Relaxed structures: SrCu

Films of SrCu with (11-20) faces were cut to different thicknesses. Each has the bulk's composition, and bare surfaces. The in-plane lattice was held at the bulk's, and all atoms relaxed.

SrCu (R-3m), relaxed in r2SCAN:
{"group": "R-3m", "cell": {"a": 4.301, "c": 23.408}, "sites": [["Cu", "6c", 0, 0, 0.3331], ["Sr", "6c", 0, 0, 0.0849]]}

SrCu (R-3m), relaxed in PBEsol:
{"group": "R-3m", "cell": {"a": 4.257, "c": 22.879}, "sites": [["Cu", "6c", 0, 0, 0.3331], ["Sr", "6c", 0, 0, 0.0853]]}

The (11-20) surface of SrCu (R-3m), 4.3 Å film, relaxed in r2SCAN:
8
Lattice="8.1884 0.0296 0 -2.2857 7.0919 0 0 0 15.1287" pbc="T T F"
Cu -0.35 1.135 6.6
Sr 5.161 2.931 6.557
Sr 0.742 4.19 6.557
Cu 6.252 5.987 6.6
Cu 7.395 2.441 8.529
Cu -1.493 4.681 8.529
Sr 1.885 0.645 8.571
Sr 4.018 6.477 8.571

The (11-20) surface of SrCu (R-3m), 4.3 Å film, relaxed in PBEsol:
8
Lattice="8.0127 0 0 -2.2621 7.0184 0 0 0 15.1287" pbc="T T F"
Cu -0.348 1.134 6.582
Sr 5.037 2.884 6.584
Sr 0.713 4.135 6.584
Cu 6.098 5.884 6.582
Sr 1.845 0.626 8.544
Cu 7.229 2.375 8.547
Cu -1.479 4.644 8.547
Sr 3.906 6.393 8.544

The (11-20) surface of SrCu (R-3m), 6.4 Å film, relaxed in r2SCAN:
12
Lattice="8.1884 0.0296 0 -2.2857 7.0919 0 0 0 17.2573" pbc="T T F"
Sr 5.17 2.962 6.524
Sr 0.733 4.16 6.524
Cu -0.36 1.136 6.621
Cu 6.263 5.985 6.621
Sr 1.925 0.658 8.629
Cu 7.397 2.41 8.629
Cu -1.495 4.712 8.629
Sr 3.978 6.464 8.629
Cu -0.36 1.136 10.636
Cu 6.263 5.985 10.636
Sr 5.17 2.962 10.733
Sr 0.733 4.16 10.733

The (11-20) surface of SrCu (R-3m), 6.4 Å film, relaxed in PBEsol:
12
Lattice="8.0127 0 0 -2.2621 7.0184 0 0 0 17.2573" pbc="T T F"
Cu -0.353 1.134 6.615
Sr 5.037 2.902 6.556
Sr 0.714 4.117 6.556
Cu 6.104 5.884 6.615
Sr 1.875 0.632 8.629
Cu 7.235 2.355 8.629
Cu -1.485 4.663 8.629
Sr 3.876 6.386 8.629
Cu -0.353 1.134 10.643
Cu 6.104 5.884 10.643
Sr 5.037 2.902 10.701
Sr 0.714 4.117 10.701

The (11-20) surface of SrCu (R-3m), 8.5 Å film, relaxed in r2SCAN:
16
Lattice="8.1884 0.0296 0 -2.2857 7.0919 0 0 0 19.386" pbc="T T F"
Sr 5.181 2.96 6.502
Sr 0.722 4.162 6.502
Cu -0.357 1.148 6.616
Cu 6.26 5.973 6.616
Sr 1.914 0.637 8.611
Cu 7.415 2.399 8.627
Cu -1.512 4.723 8.627
Sr 3.989 6.485 8.611
Cu -0.369 1.177 10.759
Sr 5.132 2.939 10.775
Sr 0.771 4.183 10.775
Cu 6.272 5.945 10.759
Cu 7.403 2.427 12.77
Cu -1.5 4.694 12.77
Sr 1.865 0.616 12.884
Sr 4.038 6.506 12.884

The (11-20) surface of SrCu (R-3m), 8.5 Å film, relaxed in PBEsol:
16
Lattice="8.0127 0 0 -2.2621 7.0184 0 0 0 19.386" pbc="T T F"
Sr 5.048 2.901 6.548
Sr 0.703 4.118 6.548
Cu -0.352 1.144 6.617
Cu 6.103 5.874 6.617
Sr 1.872 0.619 8.619
Cu 7.249 2.344 8.635
Cu -1.498 4.675 8.635
Sr 3.879 6.4 8.619
Cu -0.367 1.166 10.751
Sr 5.01 2.89 10.767
Sr 0.741 4.128 10.767
Cu 6.118 5.853 10.751
Sr 1.834 0.608 12.838
Cu 7.234 2.365 12.769
Cu -1.483 4.653 12.769
Sr 3.917 6.41 12.838
